Ge5S2Se6Te2 (P3m1)

This crystal was built from Hf5S2Se6Te2 (P3m1; itself made from HfSe2 by substitution) by replacing Hf by Ge.

Method
We optimised the atoms and lattice with plane-wave rVV10 in the DFT code, keeping the symmetry. We then ran the hybrid HSE06 on the result. For comparison we relaxed it with r2SCAN+rVV10.

Computing times, on virtual CPUs of a shared AMD EPYC server
Method | k-points | One run
rVV10 | 9×9×1 | 54 s on 1 CPU
r2SCAN+rVV10 | 9×9×1 | 29 s on 2 CPUs
HSE06 | 9×9×1 | 76 s on 8 CPUs
One run is the wall time to compute the 15-atom cell from scratch, at fixed geometry with those k-points, plus any analysis of its bands, orbitals and charges, which differs between methods.

The formation energy's elemental references include the S8 molecule. HSE06 tends to make a metal's bands too wide and its moments too large, so a GGA is often nearer to measurement. The density of states is a broadened average over interpolated bands, and can be 20% or more from the value at the Fermi level itself. The geometry comes from the rVV10 functional, which tends to make lattice constants too large, by up to about 3%.

Properties
Property | rVV10 | HSE06 | r2SCAN+rVV10
Formation energy (eV/atom) | −0.085 | n/a | −0.126
Volume per atom (Å³) | 24.18 | n/a | 23.14
Density of states within 0.4 eV of E_F (states/eV per atom) | 0.47 | 0.29 | 0.35
Highest phonon at Γ (cm⁻¹) | 321 | n/a | 357

It has no band gap in rVV10, and the states at the Fermi level are mainly Se p and Te p. It has none in HSE06 either.

Stability
At 0 K, rVV10 finds a vibration that is very soft or unstable.

Structure
The crystal is trigonal, P3m1 (No. 156), with a = 3.642 Å, c = 31.580 Å. Its sites are S 1a (0, 0, 0.3519), 1c (2/3, 1/3, 0.2640); Se 1c (2/3, 1/3, 0.0495), 1a (0, 0, 0.5410), 1c (2/3, 1/3, 0.4449), 1c (2/3, 1/3, 0.6399), 1a (0, 0, 0.9508), 1c (2/3, 1/3, 0.8574); Te 1a (0, 0, 0.1459), 1a (0, 0, 0.7359); Ge 1b (1/3, 2/3, 0), 1b (1/3, 2/3, 0.2224), 1b (1/3, 2/3, 0.3961), 1b (1/3, 2/3, 0.5899), 1b (1/3, 2/3, 0.8104).